Relaxed structures: Sr2RuO4

In Sr2RuO4, one O atom in 20 (next to 1 Ru) was replaced by H or As. All runs used one cell of 35 atoms, in which the atoms and the lattice relaxed.

H substituting for O (next to 1 Ru) in Sr2RuO4 (I4/mmm), 1 in 20, relaxed in r2SCAN:
{"group": "I4", "cell": {"a": 8.679, "c": 12.682}, "sites": [["H", "2a", 0, 0, 0.055], ["O", "2a", 0, 0, 0.3597], ["O", "4b", 0, 0.5, 0.2025], ["O", "8c", 0.0982, 0.1988, 0.6999], ["O", "8c", 0.0993, 0.6989, 0.5368], ["O", "8c", 0.1012, 0.7049, 0.8646], ["O", "8c", 0.1012, 0.1998, 0.197], ["Ru", "2a", 0, 0, 0.1939], ["Ru", "8c", 0.1012, 0.7004, 0.7005], ["Sr", "2a", 0, 0, 0.5518], ["Sr", "2a", 0, 0, 0.8381], ["Sr", "8c", 0.1014, 0.7011, 0.345], ["Sr", "8c", 0.1053, 0.6864, 0.0553]]}

H substituting for O (next to 1 Ru) in Sr2RuO4 (I4/mmm), 1 in 20, relaxed in PBEsol:
{"group": "I4", "cell": {"a": 8.627, "c": 12.571}, "sites": [["H", "2a", 0, 0, 0.6543], ["O", "2a", 0, 0, 0.96], ["O", "4b", 0, 0.5, 0.3027], ["O", "8c", 0.0983, 0.1985, 0.2999], ["O", "8c", 0.0993, 0.6987, 0.1364], ["O", "8c", 0.1007, 0.2, 0.797], ["O", "8c", 0.1012, 0.7049, 0.4651], ["Ru", "2a", 0, 0, 0.7936], ["Ru", "8c", 0.1011, 0.7003, 0.3004], ["Sr", "2a", 0, 0, 0.1516], ["Sr", "2a", 0, 0, 0.4381], ["Sr", "8c", 0.1019, 0.7011, 0.9452], ["Sr", "8c", 0.1054, 0.6864, 0.6552]]}

As substituting for O (next to 1 Ru) in Sr2RuO4 (I4/mmm), 1 in 20, relaxed in r2SCAN:
{"group": "I4", "cell": {"a": 8.672, "c": 13.136}, "sites": [["As", "2a", 0, 0, 0.0264], ["O", "2a", 0, 0, 0.3724], ["O", "4b", 0, 0.5, 0.1973], ["O", "8c", 0.0983, 0.1999, 0.2104], ["O", "8c", 0.0996, 0.6925, 0.858], ["O", "8c", 0.1003, 0.2023, 0.6983], ["O", "8c", 0.1025, 0.7002, 0.5404], ["Ru", "2a", 0, 0, 0.2043], ["Ru", "8c", 0.1026, 0.697, 0.701], ["Sr", "2a", 0, 0, 0.553], ["Sr", "2a", 0, 0, 0.8197], ["Sr", "8c", 0.1053, 0.7003, 0.3483], ["Sr", "8c", 0.1105, 0.6799, 0.051]]}

As substituting for O (next to 1 Ru) in Sr2RuO4 (I4/mmm), 1 in 20, relaxed in PBEsol:
{"group": "I4", "cell": {"a": 8.617, "c": 13.029}, "sites": [["As", "2a", 0, 0, 0.026], ["O", "2a", 0, 0, 0.3735], ["O", "4b", 0, 0.5, 0.1964], ["O", "8c", 0.098, 0.2002, 0.2116], ["O", "8c", 0.0989, 0.6929, 0.8583], ["O", "8c", 0.1003, 0.2024, 0.6975], ["O", "8c", 0.103, 0.7, 0.54], ["Ru", "2a", 0, 0, 0.2057], ["Ru", "8c", 0.1027, 0.6971, 0.7008], ["Sr", "2a", 0, 0, 0.5531], ["Sr", "2a", 0, 0, 0.8195], ["Sr", "8c", 0.106, 0.7001, 0.3488], ["Sr", "8c", 0.11, 0.6803, 0.0503]]}
